Computed properties of Ni3Ag (Fm-3m)

Ni3Ag was modelled from Ni3Sn (Fm-3m) by replacing Sn by Ag.

We optimised the atoms and lattice with plane-wave PBE in VASP, keeping the symmetry. We then ran LAK (VASP) and PBEsol (Quantum ESPRESSO) on the result. For comparison we relaxed it with the machine-learned potential PET-OMat-S.

Computing times, on virtual CPUs of a shared server
Method | k-points | One run
PBE (VASP) | 12×12×12 | not given
PBEsol (Quantum ESPRESSO) | 12×12×12 | 3.4 min on 4 CPUs
LAK (VASP) | 12×12×12 | not given
PET-OMat-S | n/a | under 1 s on 1 CPU
One run is the wall time to compute the 4-atom cell from scratch, at fixed geometry with those k-points, plus any analysis of its bands, orbitals and charges, which differs between methods.

A machine-learned potential finds that this structure, once disturbed, distorts and gains at least 62 meV per atom. The Fermi velocity is from interpolated bands, which at times puts it 10 to 20% too low. The density of states is a broadened average over interpolated bands, and can be 20% or more from the value at the Fermi level itself. Bulk Ni3Ag was computed with parallel spins. At its relaxed geometry under PBE, one antiparallel start ends about 25 meV per magnetic atom higher, and no other order was tried.

The crystal is cubic, Fm-3m (No. 225), with a = 5.871 Å. Its sites are Ni 4b (0, 0, 1/2), 8c (1/4, 1/4, 1/4); Ag 4a (0, 0, 0).

At 0 K, PBE finds no imaginary vibration at the zone centre, though PET-OMat-S finds it unstable against strain. In PBE it is unstable against its elements.

Property | PBE | PET-OMat-S | LAK | PBEsol
Formation energy (eV/atom) | 0.283 | 0.284 | n/a | n/a
Spin moment per atom (μB) | 0.37 | n/a | 0.48 | 0.40
Volume per atom (Å³) | 12.65 | 12.51 | n/a | n/a
Density of states at E_F (states/eV per atom) | 1.48 | n/a | 0.96 | 1.63
Highest phonon at Γ (cm⁻¹) | 227 | 233 | n/a | n/a
Mean Fermi velocity (10⁵ m/s) | 1.9 | n/a | 2.8 | 1.8

It has no band gap in PBE, and the states at the Fermi level are mainly Ni d.